Relaxed structures: Mg2Zn2STe3

A uniaxial stress strained Mg2Zn2STe3 along [100]. Positive strain is tensile. Indices refer to the conventional cell of the ordered crystal (Pmm2). The atoms and the rest of the lattice relaxed, so that the only stress is the imposed one.

Mg2Zn2STe3 (Pmm2), relaxed in PBEsol+U (VASP):
{"group": "Pmm2", "cell": {"a": 4.224, "b": 8.606, "c": 6.049}, "sites": [["Mg", "2h", 0.5, 0.2755, 0.4881], ["S", "1d", 0.5, 0.5, 0.2383], ["Te", "1c", 0.5, 0, 0.2491], ["Te", "2g", 0, 0.261, 0.7801], ["Zn", "1a", 0, 0, 0.9982], ["Zn", "1b", 0, 0.5, 0.0448]]}

Mg2Zn2STe3 (Pmm2), relaxed in r2SCAN+D4 (our DFT code):
{"group": "Pmm2", "cell": {"a": 4.268, "b": 8.659, "c": 6.065}, "sites": [["Mg", "2h", 0.5, 0.2749, 0.4885], ["S", "1d", 0.5, 0.5, 0.2445], ["Te", "1c", 0.5, 0, 0.2527], ["Te", "2g", 0, 0.2605, 0.7754], ["Zn", "1a", 0, 0, 0.9991], ["Zn", "1b", 0, 0.5, 0.0429]]}

Mg2Zn2STe3 (Pmm2), relaxed in OFR2 (VASP):
{"group": "Pmm2", "cell": {"a": 4.245, "b": 8.618, "c": 6.036}, "sites": [["Mg", "2h", 0.5, 0.2749, 0.4886], ["S", "1d", 0.5, 0.5, 0.244], ["Te", "1c", 0.5, 0, 0.2525], ["Te", "2g", 0, 0.2606, 0.7757], ["Zn", "1a", 0, 0, 0.9987], ["Zn", "1b", 0, 0.5, 0.0432]]}

Mg2Zn2STe3 (Pmm2), +1% uniaxial strain along [100], relaxed in r2SCAN (our DFT code):
{"group": "Pmm2", "cell": {"a": 4.33, "b": 8.693, "c": 6.052}, "sites": [["Mg", "2h", 0.5, 0.275, 0.4893], ["S", "1d", 0.5, 0.5, 0.2442], ["Te", "1c", 0.5, 0, 0.2516], ["Te", "2g", 0, 0.2603, 0.7746], ["Zn", "1a", 0, 0, 0.0006], ["Zn", "1b", 0, 0.5, 0.0427]]}

Mg2Zn2STe3 (Pmm2), +1% uniaxial strain along [100], relaxed in PBEsol (our DFT code):
{"group": "Pmm2", "cell": {"a": 4.292, "b": 8.643, "c": 6.03}, "sites": [["Mg", "2h", 0.5, 0.2756, 0.489], ["S", "1d", 0.5, 0.5, 0.2409], ["Te", "1c", 0.5, 0, 0.2511], ["Te", "2g", 0, 0.2603, 0.7765], ["Zn", "1a", 0, 0, 0.0004], ["Zn", "1b", 0, 0.5, 0.0435]]}

Mg2Zn2STe3 (Pmm2), +1% uniaxial strain along [100], relaxed in PBEsol+U (VASP):
{"group": "Pmm2", "cell": {"a": 4.266, "b": 8.608, "c": 6.012}, "sites": [["Mg", "2h", 0.5, 0.2757, 0.4888], ["S", "1d", 0.5, 0.5, 0.2375], ["Te", "1c", 0.5, 0, 0.2485], ["Te", "2g", 0, 0.2609, 0.7793], ["Zn", "1a", 0, 0, 0.9994], ["Zn", "1b", 0, 0.5, 0.0453]]}

Mg2Zn2STe3 (Pmm2), +1% uniaxial strain along [100], relaxed in OFR2 (VASP):
{"group": "Pmm2", "cell": {"a": 4.287, "b": 8.621, "c": 5.998}, "sites": [["Mg", "2h", 0.5, 0.2753, 0.4892], ["S", "1d", 0.5, 0.5, 0.2427], ["Te", "1c", 0.5, 0, 0.2525], ["Te", "2g", 0, 0.2602, 0.7748], ["Zn", "1a", 0, 0, 0.0009], ["Zn", "1b", 0, 0.5, 0.0428]]}

Mg2Zn2STe3 (Pmm2), +1% uniaxial strain along [100], relaxed in LDA (CP2K):
{"group": "Pmm2", "cell": {"a": 4.268, "b": 8.604, "c": 5.994}, "sites": [["Mg", "2h", 0.5, 0.2752, 0.4894], ["S", "1d", 0.5, 0.5, 0.2383], ["Te", "1c", 0.5, 0, 0.249], ["Te", "2g", 0, 0.2609, 0.778], ["Zn", "1a", 0, 0, 0.9991], ["Zn", "1b", 0, 0.5, 0.0459]]}

Mg2Zn2STe3 (Pmm2), +2% uniaxial strain along [100], relaxed in r2SCAN (our DFT code):
{"group": "Pmm2", "cell": {"a": 4.373, "b": 8.695, "c": 6.015}, "sites": [["Mg", "2h", 0.5, 0.2752, 0.49], ["S", "1d", 0.5, 0.5, 0.2435], ["Te", "1c", 0.5, 0, 0.2511], ["Te", "2g", 0, 0.2602, 0.7738], ["Zn", "1a", 0, 0, 0.0017], ["Zn", "1b", 0, 0.5, 0.0431]]}

Mg2Zn2STe3 (Pmm2), +2% uniaxial strain along [100], relaxed in PBEsol (our DFT code):
{"group": "Pmm2", "cell": {"a": 4.334, "b": 8.646, "c": 5.992}, "sites": [["Mg", "2h", 0.5, 0.2757, 0.4897], ["S", "1d", 0.5, 0.5, 0.2401], ["Te", "1c", 0.5, 0, 0.2505], ["Te", "2g", 0, 0.2602, 0.7757], ["Zn", "1a", 0, 0, 0.0016], ["Zn", "1b", 0, 0.5, 0.0439]]}

Mg2Zn2STe3 (Pmm2), +2% uniaxial strain along [100], relaxed in PBEsol+U (VASP):
{"group": "Pmm2", "cell": {"a": 4.308, "b": 8.61, "c": 5.975}, "sites": [["Mg", "2h", 0.5, 0.2758, 0.4895], ["S", "1d", 0.5, 0.5, 0.2367], ["Te", "1c", 0.5, 0, 0.2479], ["Te", "2g", 0, 0.2608, 0.7785], ["Zn", "1a", 0, 0, 0.0005], ["Zn", "1b", 0, 0.5, 0.0458]]}

Mg2Zn2STe3 (Pmm2), +2% uniaxial strain along [100], relaxed in OFR2 (VASP):
{"group": "Pmm2", "cell": {"a": 4.33, "b": 8.624, "c": 5.959}, "sites": [["Mg", "2h", 0.5, 0.2756, 0.4898], ["S", "1d", 0.5, 0.5, 0.2417], ["Te", "1c", 0.5, 0, 0.2522], ["Te", "2g", 0, 0.2599, 0.774], ["Zn", "1a", 0, 0, 0.0027], ["Zn", "1b", 0, 0.5, 0.0428]]}

Mg2Zn2STe3 (Pmm2), +2% uniaxial strain along [100], relaxed in LDA (CP2K):
{"group": "Pmm2", "cell": {"a": 4.31, "b": 8.6, "c": 5.96}, "sites": [["Mg", "2h", 0.5, 0.2754, 0.4907], ["S", "1d", 0.5, 0.5, 0.2372], ["Te", "1c", 0.5, 0, 0.248], ["Te", "2g", 0, 0.2608, 0.777], ["Zn", "1a", 0, 0, 0], ["Zn", "1b", 0, 0.5, 0.0463]]}

Mg2Zn2STe3 (Pmm2), +3% uniaxial strain along [100], relaxed in r2SCAN (our DFT code):
{"group": "Pmm2", "cell": {"a": 4.416, "b": 8.699, "c": 5.977}, "sites": [["Mg", "2h", 0.5, 0.2753, 0.4907], ["S", "1d", 0.5, 0.5, 0.2429], ["Te", "1c", 0.5, 0, 0.2505], ["Te", "2g", 0, 0.2602, 0.773], ["Zn", "1a", 0, 0, 0.0027], ["Zn", "1b", 0, 0.5, 0.0435]]}

Mg2Zn2STe3 (Pmm2), +3% uniaxial strain along [100], relaxed in PBEsol (our DFT code):
{"group": "Pmm2", "cell": {"a": 4.377, "b": 8.649, "c": 5.953}, "sites": [["Mg", "2h", 0.5, 0.2759, 0.4904], ["S", "1d", 0.5, 0.5, 0.2393], ["Te", "1c", 0.5, 0, 0.25], ["Te", "2g", 0, 0.2601, 0.7749], ["Zn", "1a", 0, 0, 0.0027], ["Zn", "1b", 0, 0.5, 0.0443]]}

Mg2Zn2STe3 (Pmm2), +3% uniaxial strain along [100], relaxed in PBEsol+U (VASP):
{"group": "Pmm2", "cell": {"a": 4.35, "b": 8.613, "c": 5.936}, "sites": [["Mg", "2h", 0.5, 0.276, 0.4902], ["S", "1d", 0.5, 0.5, 0.2359], ["Te", "1c", 0.5, 0, 0.2472], ["Te", "2g", 0, 0.2607, 0.7778], ["Zn", "1a", 0, 0, 0.0016], ["Zn", "1b", 0, 0.5, 0.0463]]}

Mg2Zn2STe3 (Pmm2), +3% uniaxial strain along [100], relaxed in r2SCAN+D4 (our DFT code):
{"group": "Pmm2", "cell": {"a": 4.396, "b": 8.669, "c": 5.95}, "sites": [["Mg", "2h", 0.5, 0.2753, 0.4905], ["S", "1d", 0.5, 0.5, 0.2425], ["Te", "1c", 0.5, 0, 0.2509], ["Te", "2g", 0, 0.2603, 0.7729], ["Zn", "1a", 0, 0, 0.0024], ["Zn", "1b", 0, 0.5, 0.0442]]}

Mg2Zn2STe3 (Pmm2), +3% uniaxial strain along [100], relaxed in OFR2 (VASP):
{"group": "Pmm2", "cell": {"a": 4.372, "b": 8.63, "c": 5.924}, "sites": [["Mg", "2h", 0.5, 0.2756, 0.4905], ["S", "1d", 0.5, 0.5, 0.2412], ["Te", "1c", 0.5, 0, 0.2515], ["Te", "2g", 0, 0.2599, 0.7732], ["Zn", "1a", 0, 0, 0.0037], ["Zn", "1b", 0, 0.5, 0.0433]]}

Mg2Zn2STe3 (Pmm2), +3% uniaxial strain along [100], relaxed in LDA (CP2K):
{"group": "Pmm2", "cell": {"a": 4.353, "b": 8.594, "c": 5.926}, "sites": [["Mg", "2h", 0.5, 0.2756, 0.4923], ["S", "1d", 0.5, 0.5, 0.236], ["Te", "1c", 0.5, 0, 0.2469], ["Te", "2g", 0, 0.2608, 0.776], ["Zn", "1a", 0, 0, 0.0008], ["Zn", "1b", 0, 0.5, 0.0467]]}

Mg2Zn2STe3 (Pmm2), +3% uniaxial strain along [100], other dimensions held, relaxed in r2SCAN (our DFT code):
{"group": "Pmm2", "cell": {"a": 4.416, "b": 8.69, "c": 6.089}, "sites": [["Mg", "2h", 0.5, 0.2751, 0.4911], ["S", "1d", 0.5, 0.5, 0.2441], ["Te", "1c", 0.5, 0, 0.2492], ["Te", "2g", 0, 0.2601, 0.7732], ["Zn", "1a", 0, 0, 0.0026], ["Zn", "1b", 0, 0.5, 0.0424]]}

Mg2Zn2STe3 (Pmm2), +3% uniaxial strain along [100], other dimensions held, relaxed in PBEsol (our DFT code):
{"group": "Pmm2", "cell": {"a": 4.377, "b": 8.641, "c": 6.067}, "sites": [["Mg", "2h", 0.5, 0.2756, 0.4908], ["S", "1d", 0.5, 0.5, 0.2406], ["Te", "1c", 0.5, 0, 0.2484], ["Te", "2g", 0, 0.2602, 0.7751], ["Zn", "1a", 0, 0, 0.0024], ["Zn", "1b", 0, 0.5, 0.0435]]}

Mg2Zn2STe3 (Pmm2), +3% uniaxial strain along [100], other dimensions held, relaxed in PBEsol+U (VASP):
{"group": "Pmm2", "cell": {"a": 4.35, "b": 8.606, "c": 6.049}, "sites": [["Mg", "2h", 0.5, 0.2757, 0.4907], ["S", "1d", 0.5, 0.5, 0.2374], ["Te", "1c", 0.5, 0, 0.246], ["Te", "2g", 0, 0.2607, 0.7778], ["Zn", "1a", 0, 0, 0.0015], ["Zn", "1b", 0, 0.5, 0.0452]]}

Mg2Zn2STe3 (Pmm2), +3% uniaxial strain along [100], other dimensions held, relaxed in OFR2 (VASP):
{"group": "Pmm2", "cell": {"a": 4.372, "b": 8.618, "c": 6.036}, "sites": [["Mg", "2h", 0.5, 0.2752, 0.4911], ["S", "1d", 0.5, 0.5, 0.2426], ["Te", "1c", 0.5, 0, 0.2496], ["Te", "2g", 0, 0.2601, 0.7734], ["Zn", "1a", 0, 0, 0.0029], ["Zn", "1b", 0, 0.5, 0.043]]}

Mg2Zn2STe3 (Pmm2), +3% uniaxial strain along [100], other dimensions held, relaxed in LDA (CP2K):
{"group": "Pmm2", "cell": {"a": 4.353, "b": 8.603, "c": 6.03}, "sites": [["Mg", "2h", 0.5, 0.2756, 0.4928], ["S", "1d", 0.5, 0.5, 0.2371], ["Te", "1c", 0.5, 0, 0.2458], ["Te", "2g", 0, 0.2608, 0.7763], ["Zn", "1a", 0, 0, 0.0006], ["Zn", "1b", 0, 0.5, 0.0454]]}
